Tetragonal Sc2Zr2Ag from first principles

The starting structure is a calculated one from the Alexandria database (agm005874296).

We optimised the atoms and lattice with plane-wave r2SCAN in our DFT code, keeping the symmetry. For comparison we relaxed it with PBEsol (our DFT code).

Computing times, on virtual CPUs of a shared AMD EPYC server
Method | k-points | One run
r2SCAN (our DFT code) | 11×11×11 | 56 s on 1 CPU
PBEsol (our DFT code) | 11×11×11 | 52 s on 1 CPU
TM (VASP) | 11×11×11 | not given
revTPSS (VASP) | 11×11×11 | not given
HSE06 (our DFT code) | 9×9×9 | 59 s on 8 CPUs
One run is the wall time to compute the 5-atom cell from scratch, at fixed geometry with those k-points, plus any analysis of its bands, orbitals and charges, which differs between methods.

The plasma energy is the unscreened one, from the bands' slopes on the Fermi surface, which was sampled on a fine grid of its own, and not on the k-mesh. It is not the plasmon's energy, which is shifted by transitions between bands. Among metals that have been measured, Drude fits to optical data mostly come within 10% of such values for simple and noble metals. They are up to about 40% lower for transition metals and their compounds, and lower still for strongly correlated ones. The mean over directions is a root mean square. The resistivity is only the part that phonons cause in a perfect, ordered crystal, by the Boltzmann equation with harmonic phonons and no thermal expansion. In tests, half of 74 compounds measured 1.1 to 2 times r2SCAN's value, or 1.2 to 2.1 times PBEsol's, in part from their defects. A quarter measured more, carbides often several times as much, and a few about a third less than was computed. With a mean free path under about 3 nm a real metal's resistivity begins to saturate. That is left out, and may be why PBEsol puts titanium's and vanadium's about 25% high. Vanadium's is 60% high in r2SCAN, which makes its coupling too strong. The mean over directions is the inverse of the mean conductivity, and is near a polycrystal's value.

data_Sc2Zr2Ag
_symmetry_space_group_name_H-M 'I4/mmm'
_symmetry_Int_Tables_number 139
_cell_length_a 3.216
_cell_length_b 3.216
_cell_length_c 21.374
_cell_angle_alpha 90
_cell_angle_beta 90
_cell_angle_gamma 90
loop_
_atom_site_label
_atom_site_fract_x
_atom_site_fract_y
_atom_site_fract_z
Sc1 0 0 0.4096
Zr1 0 0 0.1968
Ag1 0 0 0

At 0 K, r2SCAN finds no imaginary vibration in a supercell of 320 atoms.

Property | Method and value
Formation energy (eV/atom) | r2SCAN gives −0.100, PBEsol gives −0.121
Volume per atom (Å³) | r2SCAN gives 22.10, PBEsol gives 21.20
Resistivity from phonons at 300 K (mean over directions), in μΩ cm | r2SCAN gives 83.0, PBEsol gives 60.5
Drude plasma energy (mean over directions), in eV | r2SCAN gives 3.63, PBEsol gives 3.74

It has no band gap in r2SCAN, and the states at the Fermi level are mainly Zr d and Sc d. It has none in HSE06 either.